Magnetic moments of AuNiF3 (R-3)

The starting structure is that of AgZnF3 (R-3), with Zn replaced by Ni, and Ag replaced by Au.

Method
VASP relaxed the atoms and the lattice in PBE+U, with PBE PAW potentials (F, Ni_pv, Au), a 520 eV cutoff, Gaussian smearing of 0.05 eV, U = 6.2 eV on Ni d and 5×5×5 k-points along the computed cell's own vectors. r2SCAN was run once at that geometry, with no U, from the same starting spins. The spins are collinear and spin–orbit coupling is left out, so no moment has an orbital part. An atom's moment is the part within a sphere round it, so the atoms' moments needn't add up to the cell's. In a test, such moments on V to Ni lay typically 0.2 to 0.4 μB from measured ordered moments. In a test, a search of spin orders like the one below ended with antiparallel spins for three in four known antiferromagnets, and with parallel ones for seven in eight ferromagnets.

Computing times, on virtual CPUs of a shared Intel Xeon server
Method | k-points | Work | Runs | Total CPU time
PBE+U (VASP) | 5×5×5 | 1 cell of 10 atoms, relaxed | 5 | 3.4 h
r2SCAN (VASP) | 5×5×5 | 1 cell of 10 atoms, fixed geometry | 1 | 72 min
A total includes any relaxation, mostly from another method's geometry, and further runs for band edges, spin states, other properties or references, whose cells and meshes can differ.

A machine-learned potential finds that the relaxed structure, once disturbed, distorts and gains about 98 meV per atom or more. The PBE+U formation energy is against the pure elements, each relaxed by the same method but with no U on Ni. It includes the fitted corrections of Wang et al. (2021) that the Materials Project uses: −0.462 eV for each F and −2.541 eV for each Ni. In a test on known compounds, such values lay typically 0.05 eV per atom from measured enthalpies, and over 0.18 in one case of ten. It doesn't show whether the crystal is stable against other compounds.

Results
Net spin moment of the 10-atom cell: PBE+U gives 4.00 μB, r2SCAN gives 4.00 μB
Formation energy: PBE+U gives −1.551 eV/atom
Volume: PBE+U gives 14.13 Å³ per atom

In PBE+U the state given has parallel spins, and a gap at the computed k-points. Its spins started with sizes of 3 μB on Ni. The crystal was first relaxed from a start with parallel spins, and two other patterns of signs were then tried at that geometry. The first state is the one given. The nearest other had antiparallel spins that cancel, and lay within 1 meV per atom of Ni of it, above or below. So small a difference leaves the true order open. The relaxation kept the symmetry of the atoms and their starting spins. Any distortions of under 0.02 Å were then averaged out.

Structure
The crystal is trigonal, R-3 (No. 148, hexagonal axes), with a = 5.168 Å, c = 18.324 Å. These and the sites are of the conventional cell, and the computed one has 10 atoms.

Element | Site | Position | Spin moment in PBE+U (μB) | Spin moment in r2SCAN (μB)
F | 18f | 0.3646, 0.0074, 0.0626 | 0.05 | 0.07
Ni | 6c | 0, 0, 0.3368 | 1.83 | 1.74
Au | 6c | 0, 0, 0.1539 | 0.01 | 0.02